Crystal record: Te2I (C2/m)

Te2I was derived from Se2Cl (C2/m) by replacing Cl by I, then replacing Se by Te.

rev-vdW-DF2: plane-wave DFT (VASP), gave the structure
HSE06+D3(BJ): hybrid DFT (VASP), relaxed for itself
PET-OMat-S+D3(BJ): machine-learned potential, relaxed for itself
r2SCAN+D3(BJ): meta-GGA DFT (GPAW), relaxed for itself

Computing times, on virtual CPUs of a shared Intel Xeon server
Method | k-points | One run
rev-vdW-DF2 (VASP) | 7×7×4 | not given
r2SCAN+D3(BJ) (GPAW) | 7×7×4 | 2.9 min on 6 CPUs
TASK (GPAW) | 7×7×4 | 6 min on 2 CPUs
HSEsol (VASP) | 4×4×2 | not given
HSE06+D3(BJ) (VASP) | 4×4×2 | not given
PET-OMat-S+D3(BJ) | n/a | under 1 s on 1 CPU
One run is the wall time to compute the 6-atom cell from scratch, at fixed geometry with those k-points, plus any analysis of its bands, orbitals and charges, which differs between methods. Semilocal runs correct the energies, forces and stresses of HSE06+D3(BJ) (VASP) for a coarse k-mesh, and a single run's time leaves them out.

Spin-orbit coupling is left out of the properties listed below, though the crystal holds I and Te. The formation energy's elemental references include the I2 molecule. HSE06+D3(BJ) (VASP): In tests on layered crystals, this functional made a layer's own lattice about 1% too small, and put the layers about 3% too close. The HSE06+D3(BJ) k-mesh is coarse, which can put its gap about 0.1 eV off.

The crystal is monoclinic (C2/m). Its primitive cell in extended XYZ format, in Å:
6
Lattice="0 -4.1692 0 -7.2209 2.0846 0.5837 3.5882 0 -7.8771" pbc="T T T"
I -3.137 -2.085 -2.267
I -0.495 0 -5.026
Te -3.548 -2.085 -5.843
Te -0.085 0 -1.451
Te 1.689 -2.085 -5.94
Te -5.322 0 -1.353

Property | rev-vdW-DF2 | HSE06+D3(BJ) | PET-OMat-S+D3(BJ) | r2SCAN+D3(BJ)
Band gap (eV) | 0.09 | 0.75 | n/a | 0.48
Formation energy (eV/atom) | −0.180 | −0.179 | −0.194 | −0.179
Volume per atom (Å³) | 38.07 | 35.47 | 38.03 | 38.71
Bulk modulus (GPa) | 19 | n/a | 18 | 18
Harmonic-mean electron mass (m_e) | n/a | 0.240 | n/a | 0.278
Harmonic-mean hole mass (m_e) | n/a | 0.32 | n/a | 0.35
Shear modulus (GPa) | 8 | n/a | 7 | 8
Highest TO phonon at Γ (cm⁻¹) | 168 | n/a | 172 | 178

At 0 K, rev-vdW-DF2 finds no imaginary vibration at the zone centre.